Trigonal MgCd3Sn4O8 from first principles

This crystal was modelled from MgCd3Zn4O8 (P3m1; itself made from MgZn7O8 by substitution) by replacing Zn by Sn.

We optimised the atoms and lattice with plane-wave PBEsol in VASP, keeping the symmetry. We then ran the hybrid HSE06@PBE (GPAW) on the result. For comparison we relaxed it with the machine-learned potential CHGNet 0.3.0.

Computing times, on virtual CPUs of a shared server
Method | k-points | One run
PBEsol (VASP) | 6×6×6 | not given
HSE06@PBE (GPAW) | 3×3×3 | 4.9 min on 8 CPUs
CHGNet 0.3.0 | n/a | under 1 s on 1 CPU
One run is the wall time to compute the 16-atom cell from scratch, at fixed geometry with those k-points, plus any analysis of its bands, orbitals and charges, which differs between methods.

An atom moved by 1.1 Å as the cell relaxed, so its bonds may not be those that it was built with. A machine-learned potential finds that this structure, once disturbed, distorts and gains at least 58 meV per atom. The HSE06@PBE k-mesh misses a band edge, which was reached by a step of 0.12 eV along the PBEsol bands.

Band gap (eV): PBEsol gives 0.38, HSE06@PBE gives 0.86
Formation energy (eV/atom): PBEsol gives −1.280
Volume per atom (Å³): PBEsol gives 16.13, CHGNet 0.3.0 gives 17.05
Harmonic-mean electron mass (m_e): PBEsol gives 0.705

In PBEsol the gap is indirect; the valence edge is mainly O p and Sn s; the conduction edge is mainly O p and Sn p.

At 0 K, CHGNet 0.3.0 finds it unstable, with imaginary vibration at the zone centre (down to 135i cm⁻¹).

The crystal is trigonal (P3m1). Its primitive cell in POSCAR format:
MgCd3Sn4O8
1.0
-3.6798 -6.3737 0
7.3597 0 0
0 0 5.5023
O Mg Sn Cd
8 1 4 3
Direct
0 0 0.8849
0.6667 0.3333 0.5718
0.023 0.5115 0.8287
0.4885 0.5115 0.8287
0.4885 0.977 0.8287
0.1508 0.8492 0.4227
0.6983 0.8492 0.4227
0.1508 0.3017 0.4227
0 0 0.524
0.502 0.004 0.4472
0.996 0.498 0.4472
0.502 0.498 0.4472
0.6667 0.3333 0.9604
0.1669 0.8331 0.9984
0.6663 0.8331 0.9984
0.1669 0.3337 0.9984